Relaxed structures: Sc3NiGa3Si2

One point defect at a time was put into Sc3NiGa3Si2: Si vacancy; Ga-on-Si antisite. The perfect cell has 27 atoms. Its lattice was held, and the atoms relaxed.

A neutral Si vacancy in Sc3NiGa3Si2 (P31m), 27-atom cell, relaxed in r2SCAN:
{"group": "R3", "cell": {"a": 11.304, "c": 11.852}, "sites": [["Ga", "9b", 0.0737, 0.8218, 0.8326], ["Ga", "9b", 0.0777, 0.8323, 0.4994], ["Ga", "9b", 0.0801, 0.5853, 0.8346], ["Ni", "9b", 0.0005, 0.666, 0.6665], ["Sc", "9b", 0.1944, 0.0595, 0.0008], ["Sc", "9b", 0.1951, 0.0583, 0.662], ["Sc", "9b", 0.196, 0.4687, 0.0039], ["Si", "3a", 0, 0, 0.1728], ["Si", "3a", 0, 0, 0.8285], ["Si", "9b", 0.0004, 0.3302, 0.8331]]}

A neutral Si vacancy in Sc3NiGa3Si2 (P31m), 27-atom cell, relaxed in PBEsol:
{"group": "R3", "cell": {"a": 11.245, "c": 11.742}, "sites": [["Ga", "9b", 0.0742, 0.8223, 0.8327], ["Ga", "9b", 0.0767, 0.833, 0.4995], ["Ga", "9b", 0.08, 0.5849, 0.8344], ["Ni", "9b", 0.0007, 0.6673, 0.9999], ["Sc", "9b", 0.1945, 0.0595, 0.0009], ["Sc", "9b", 0.1947, 0.0578, 0.6622], ["Sc", "9b", 0.1956, 0.469, 0.0035], ["Si", "3a", 0, 0, 0.1723], ["Si", "3a", 0, 0, 0.8291], ["Si", "9b", 0.0003, 0.3298, 0.8331]]}

A neutral Ga-on-Si antisite in Sc3NiGa3Si2 (P31m), 27-atom cell, relaxed in r2SCAN:
{"group": "R3", "cell": {"a": 11.304, "c": 11.852}, "sites": [["Ga", "3a", 0, 0, 0.5], ["Ga", "9b", 0.0795, 0.8262, 0.833], ["Ga", "9b", 0.0801, 0.8273, 0.1669], ["Ga", "9b", 0.0802, 0.586, 0.1668], ["Ni", "9b", 0.0003, 0.6676, 0.9999], ["Sc", "9b", 0.1966, 0.4687, 0.3347], ["Sc", "9b", 0.1968, 0.0607, 0.9999], ["Sc", "9b", 0.197, 0.4686, 0.9988], ["Si", "3a", 0, 0, 0.1669], ["Si", "3a", 0, 0, 0.833], ["Si", "9b", 0.0006, 0.3337, 0.1667]]}

A neutral Ga-on-Si antisite in Sc3NiGa3Si2 (P31m), 27-atom cell, relaxed in PBEsol:
{"group": "R3", "cell": {"a": 11.245, "c": 11.742}, "sites": [["Ga", "3a", 0, 0, 0.5], ["Ga", "9b", 0.0797, 0.8266, 0.8329], ["Ga", "9b", 0.0802, 0.8275, 0.1669], ["Ga", "9b", 0.0804, 0.5861, 0.1668], ["Ni", "9b", 0.0002, 0.6675, 0], ["Sc", "9b", 0.1961, 0.4687, 0.3346], ["Sc", "9b", 0.1965, 0.0602, 0.9999], ["Sc", "9b", 0.1966, 0.4686, 0.9989], ["Si", "3a", 0, 0, 0.1671], ["Si", "3a", 0, 0, 0.8329], ["Si", "9b", 0.0005, 0.3337, 0.1667]]}
